Relaxed structures: PbSb4Te7

One point defect at a time was put into PbSb4Te7: Sb vacancy (site 2 of 2); Sb-on-Te antisite (site 1 of 4). The perfect cell has 36 atoms. Its lattice was held, and the atoms relaxed.

A neutral Sb vacancy (site 2 of 2) in PbSb4Te7 (P-3m1), 36-atom cell, relaxed in rVV10:
{"group": "P31m", "cell": {"a": 7.684, "c": 24.191}, "sites": [["Pb", "3c", 0, 0.3407, 0.4912], ["Sb", "1a", 0, 0, 0.0887], ["Sb", "2b", "1/3", "2/3", 0.0852], ["Sb", "2b", "1/3", "2/3", 0.325], ["Sb", "3c", 0, 0.6668, 0.9191], ["Sb", "3c", 0, 0.6701, 0.6646], ["Te", "1a", 0, 0, 0.587], ["Te", "1a", 0, 0, 0.8481], ["Te", "2b", "1/3", "2/3", 0.5855], ["Te", "2b", "1/3", "2/3", 0.8483], ["Te", "3c", 0, 0.3321, 0.2639], ["Te", "3c", 0, 0.3322, 0.7366], ["Te", "3c", 0, 0.3345, 0.0028], ["Te", "3c", 0, 0.6664, 0.157], ["Te", "3c", 0, 0.6695, 0.4163]]}

A neutral Sb-on-Te antisite (site 1 of 4) in PbSb4Te7 (P-3m1), 36-atom cell, relaxed in rVV10:
{"group": "P31m", "cell": {"a": 7.684, "c": 24.191}, "sites": [["Pb", "3c", 0, 0.3336, 0.5001], ["Sb", "1a", 0, 0, 0.0777], ["Sb", "1a", 0, 0, 0.3329], ["Sb", "1a", 0, 0, 0.8435], ["Sb", "2b", "1/3", "2/3", 0.0832], ["Sb", "2b", "1/3", "2/3", 0.333], ["Sb", "3c", 0, 0.6673, 0.6676], ["Sb", "3c", 0, 0.6773, 0.9146], ["Te", "1a", 0, 0, 0.585], ["Te", "2b", "1/3", "2/3", 0.5845], ["Te", "2b", "1/3", "2/3", 0.8473], ["Te", "3c", 0, 0.3293, 0.0013], ["Te", "3c", 0, 0.3316, 0.7374], ["Te", "3c", 0, 0.3326, 0.2636], ["Te", "3c", 0, 0.6644, 0.153], ["Te", "3c", 0, 0.666, 0.4172]]}
